Relaxed structures: WV3S4Te4

The amount of I in WV3S4Te4 was varied, by putting it in place of one Te atom (site 3 of 4) in cells of 48 and 12 atoms. In each cell the atoms and the lattice relaxed.

I substituting for Te (site 3 of 4) in WV3S4Te4 (P3m1), 6.25% I, spin-polarized, relaxed in rVV10:
{"group": "P3m1", "cell": {"a": 6.778, "c": 26.446}, "sites": [["I", "1c", "2/3", "1/3", 0.3169], ["S", "1a", 0, 0, 0.5807], ["S", "1a", 0, 0, 0.6963], ["S", "1c", "2/3", "1/3", 0.8099], ["S", "1c", "2/3", "1/3", 0.9196], ["S", "3d", 0, 0.5, 0.6963], ["S", "3d", 0.1667, 0.3333, 0.9196], ["S", "3d", 0.1667, 0.3333, 0.8099], ["S", "3d", 0.5, 0.0001, 0.5807], ["Te", "1a", 0, 0, 0.0402], ["Te", "1a", 0, 0, 0.1809], ["Te", "1c", "2/3", "1/3", 0.4552], ["Te", "3d", 0.0001, 0.5001, 0.0402], ["Te", "3d", 0.1665, 0.3329, 0.3162], ["Te", "3d", 0.1667, 0.3335, 0.4564], ["Te", "3d", 0.5001, 0.0001, 0.1809], ["V", "1a", 0, 0, 0.3868], ["V", "1a", 0, 0, 0.8646], ["V", "1c", "2/3", "1/3", 0.1104], ["V", "3d", 0, 0.5, 0.8646], ["V", "3d", 0.0059, 0.503, 0.3862], ["V", "3d", 0.1666, 0.3332, 0.1106], ["W", "1c", "2/3", "1/3", 0.6385], ["W", "3d", 0.1667, 0.3334, 0.6385]]}

I substituting for Te (site 3 of 4) in WV3S4Te4 (P3m1), 25% I, spin-polarized, relaxed in rVV10:
12
Lattice="1.7004 -2.9453 0 -3.4009 0 0 0 0 -26.378" pbc="T T T"
S 0 0 -24.267
V 0 -1.964 -22.816
S 0 0 -21.372
S 0 -1.964 -18.365
W 0 0 -16.84
S 0 -1.964 -15.314
Te 0 0 -12.017
V 0 -1.964 -10.192
I 0 0 -8.333
Te 0 -1.964 -4.766
V 0 0 -2.917
Te 0 -1.964 -1.07
